Crystal record: AgIn2NiBiSb (C2)

AgIn2NiBiSb was modelled from AgIn2NiBi2 (F222; itself made from AgIn2 by substitution) by replacing 50% of the Bi by Sb in an ordered pattern.

Structure relaxed by r2SCAN in a DFT program. Relaxed separately: the hybrid HSE06, PBEsol and the machine-learned potential MACE-MPA-0.

Computing times, on virtual CPUs of a shared AMD EPYC server
Method | k-points | One run
r2SCAN | 9×9×8 | 4.1 min on 1 CPU
PBEsol | 9×9×8 | 2.1 min on 1 CPU
r2SCAN (second run) | 9×9×8 | 2.3 min on 1 CPU
HSE06 | 7×7×7 | 2.2 min on 6 CPUs
MACE-MPA-0 | n/a | under 1 s on 1 CPU
PBEsol+DMFT (w2dynamics) | 8×8×8 | not given
One run is the wall time to compute the 6-atom cell from scratch, at fixed geometry with those k-points, plus any analysis of its bands, orbitals and charges, which differs between methods. DMFT's k-points and times are for primitive cells, which can have fewer atoms, and one run covers its bands and all the iterations of its loop.

The properties listed below are for a state with no moment on Ni. HSE06 tends to make a metal's bands too wide and its moments too large, so a GGA is often nearer to measurement. The density of states is a broadened average over interpolated bands, and can be 20% or more from the value at the Fermi level itself.

The crystal is monoclinic (C2). Its primitive cell in extended XYZ format, in Å:
6
Lattice="-2.8169 4.9668 0.0387 -2.8169 -4.9668 0.0387 2.7492 0 4.6789" pbc="T T T"
Ni -2.817 -4.896 0.039
Ag -2.817 0.091 0.039
In -1.399 2.502 0.85
In -1.485 2.502 3.907
Bi -1.442 -0.995 2.378
Sb -1.442 -4.17 2.378

Property | Method and value
Formation energy (eV/atom) | r2SCAN gives 0.114, HSE06 gives 0.053, PBEsol gives 0.036, MACE-MPA-0 gives 0.058
Volume per atom (Å³) | r2SCAN gives 22.00, HSE06 gives 21.97, PBEsol gives 21.32, MACE-MPA-0 gives 22.57
Bulk modulus (GPa) | PBEsol gives 79
Density of states at E_F (states/eV per atom) | r2SCAN gives 0.46, HSE06 gives 0.40, PBEsol gives 0.48
Shear modulus (GPa) | PBEsol gives 16
Debye temperature from elasticity (K) | PBEsol gives 160

It has no band gap in r2SCAN. It has none in HSE06 either. Dynamical mean-field theory (PBEsol+DMFT in w2dynamics; U = 8.5 eV and J = 0.93 eV on Ni d; a static U of 2 eV on Sb p) describes the paramagnet at 600 K. Such results depend on U and J, and some true Mott insulators stay metals. The paramagnet is a Fermi liquid. It has a mass enhancement of 1.1 and no large unscreened d moment.

At 0 K, r2SCAN finds a vibration that is very soft or unstable, though PBEsol finds no imaginary vibration at the zone centre. In r2SCAN it is unstable against its elements.